Na2CuBr3 (P-3m1)

Na2CuBr3 was derived from Ag2CuBr3 (P-3m1; itself made from AgBr by substitution) by replacing Ag by Na.

GPAW relaxed the cell in PBEsol, with GPAW's PBE PAW data sets, plane waves to 550 eV, Gaussian smearing of 0.02 eV. That geometry also served for G0W0@PBE (VASP). A copy was also relaxed with the machine-learned potential PET-MAD-S 1.6.

Computing times, on virtual CPUs of a shared server
Method | k-points | One run
PBEsol (GPAW) | 8×8×3 | 51 s on 2 CPUs
r2SCAN+D3(BJ) (GPAW) | 8×8×3 | 2.2 min on 2 CPUs
HSE06 (VASP) | 5×5×2 | not given
G0W0@PBE (VASP) | 4×4×1 | not given
PET-MAD-S 1.6 | n/a | under 1 s on 1 CPU
One run is the wall time to compute the 6-atom cell from scratch, at fixed geometry with those k-points, plus any analysis of its bands, orbitals and charges, which differs between methods.

A machine-learned potential finds that this structure, once disturbed, distorts and gains at least 67 meV per atom. The G0W0@PBE gap is rough, as its k-mesh is coarse. The formation energy's elemental references include the Br2 molecule.

The crystal is trigonal (P-3m1). Its primitive cell in fractional coordinates:
a, b, c = 4.013, 4.013, 9.909 Å; α, β, γ = 90°, 90°, 120°
Cu 0 0 0.5
Br 0.6667 0.3333 0.6386
Br 0.3333 0.6667 0.3614
Br 0 0 0
Na 0.3333 0.6667 0.8209
Na 0.6667 0.3333 0.1791

At 0 K, PBEsol finds it unstable against strain, though local-orbital PBE+D3(BJ) in the program SIESTA finds no imaginary vibration at the zone centre.

Method | Band gap (eV) | Formation energy (eV/atom) | Volume per atom (Å³) | Harmonic-mean electron mass (m_e)
PBEsol | 1.37 | −1.162 | 23.03 | 0.270
G0W0@PBE | 2.89 | n/a | n/a | n/a
PET-MAD-S 1.6 | n/a | −1.338 | 23.49 | n/a

In PBEsol the gap is direct; the valence edge is mainly Cu d; the conduction edge is mainly Br s and Cu s. G0W0@LDA in the program ABINIT has no result, as it failed a test of convergence.